Relaxed structures: Ba2TaNbO6

In Ba2TaNbO6, a fraction x of the Ba atoms was replaced by Sr. Every composition used one cell of 10 atoms with 2 of these sites, and the atoms and the lattice relaxed.

Ba2TaNbO6 (Fm-3m), relaxed in PBEsol (GPAW):
{"group": "Fm-3m", "cell": {"a": 8.157}, "sites": [["Ba", "8c", 0.25, 0.25, 0.25], ["Nb", "4b", 0, 0, 0.5], ["O", "24e", 0, 0, 0.2488], ["Ta", "4a", 0, 0, 0]]}

Ba2TaNbO6 (Fm-3m), relaxed in LDA (VASP):
{"group": "Fm-3m", "cell": {"a": 8.12}, "sites": [["Ba", "8c", 0.25, 0.25, 0.25], ["Nb", "4b", 0, 0, 0.5], ["O", "24e", 0, 0, 0.2472], ["Ta", "4a", 0, 0, 0]]}

Ba2TaNbO6 (Fm-3m), relaxed in mBEEF (VASP):
{"group": "Fm-3m", "cell": {"a": 8.193}, "sites": [["Ba", "8c", 0.25, 0.25, 0.25], ["Nb", "4b", 0, 0, 0.5], ["O", "24e", 0, 0, 0.2476], ["Ta", "4a", 0, 0, 0]]}

Ba2TaNbO6 (Fm-3m), relaxed in r2SCAN+rVV10 (VASP):
{"group": "Fm-3m", "cell": {"a": 8.178}, "sites": [["Ba", "8c", 0.25, 0.25, 0.25], ["Nb", "4b", 0, 0, 0.5], ["O", "24e", 0, 0, 0.248], ["Ta", "4a", 0, 0, 0]]}

BaSrTaNbO6 (F-43m), relaxed in PBEsol (GPAW):
{"group": "F-43m", "cell": {"a": 8.1}, "sites": [["Ba", "4c", 0.25, 0.25, 0.25], ["Nb", "4b", 0, 0, 0.5], ["O", "24f", 0, 0, 0.249], ["Sr", "4d", 0.25, 0.25, 0.75], ["Ta", "4a", 0, 0, 0]]}

BaSrTaNbO6 (F-43m), relaxed in LDA (VASP):
{"group": "F-43m", "cell": {"a": 8.07}, "sites": [["Ba", "4c", 0.25, 0.25, 0.25], ["Nb", "4b", 0, 0, 0.5], ["O", "24f", 0, 0, 0.2474], ["Sr", "4d", 0.25, 0.25, 0.75], ["Ta", "4a", 0, 0, 0]]}

BaSrTaNbO6 (F-43m), relaxed in mBEEF (VASP):
{"group": "F-43m", "cell": {"a": 8.134}, "sites": [["Ba", "4c", 0.25, 0.25, 0.25], ["Nb", "4b", 0, 0, 0.5], ["O", "24f", 0, 0, 0.2479], ["Sr", "4d", 0.25, 0.25, 0.75], ["Ta", "4a", 0, 0, 0]]}

BaSrTaNbO6 (F-43m), relaxed in r2SCAN+rVV10 (VASP):
{"group": "F-43m", "cell": {"a": 8.122}, "sites": [["Ba", "4c", 0.25, 0.25, 0.25], ["Nb", "4b", 0, 0, 0.5], ["O", "24f", 0, 0, 0.2482], ["Sr", "4d", 0.25, 0.25, 0.75], ["Ta", "4a", 0, 0, 0]]}

Sr2TaNbO6 (Fm-3m), unstable to distortion according to a learned potential, relaxed in PBEsol (GPAW):
{"group": "Fm-3m", "cell": {"a": 8.039}, "sites": [["Nb", "4b", 0, 0, 0.5], ["O", "24e", 0, 0, 0.2492], ["Sr", "8c", 0.25, 0.25, 0.25], ["Ta", "4a", 0, 0, 0]]}

Sr2TaNbO6 (Fm-3m), unstable to distortion according to a learned potential, relaxed in LDA (VASP):
{"group": "Fm-3m", "cell": {"a": 8.017}, "sites": [["Nb", "4b", 0, 0, 0.5], ["O", "24e", 0, 0, 0.2476], ["Sr", "8c", 0.25, 0.25, 0.25], ["Ta", "4a", 0, 0, 0]]}

Sr2TaNbO6 (Fm-3m), unstable to distortion according to a learned potential, relaxed in mBEEF (VASP):
{"group": "Fm-3m", "cell": {"a": 8.072}, "sites": [["Nb", "4b", 0, 0, 0.5], ["O", "24e", 0, 0, 0.2482], ["Sr", "8c", 0.25, 0.25, 0.25], ["Ta", "4a", 0, 0, 0]]}

Sr2TaNbO6 (Fm-3m), unstable to distortion according to a learned potential, relaxed in r2SCAN+rVV10 (VASP):
{"group": "Fm-3m", "cell": {"a": 8.061}, "sites": [["Nb", "4b", 0, 0, 0.5], ["O", "24e", 0, 0, 0.2485], ["Sr", "8c", 0.25, 0.25, 0.25], ["Ta", "4a", 0, 0, 0]]}
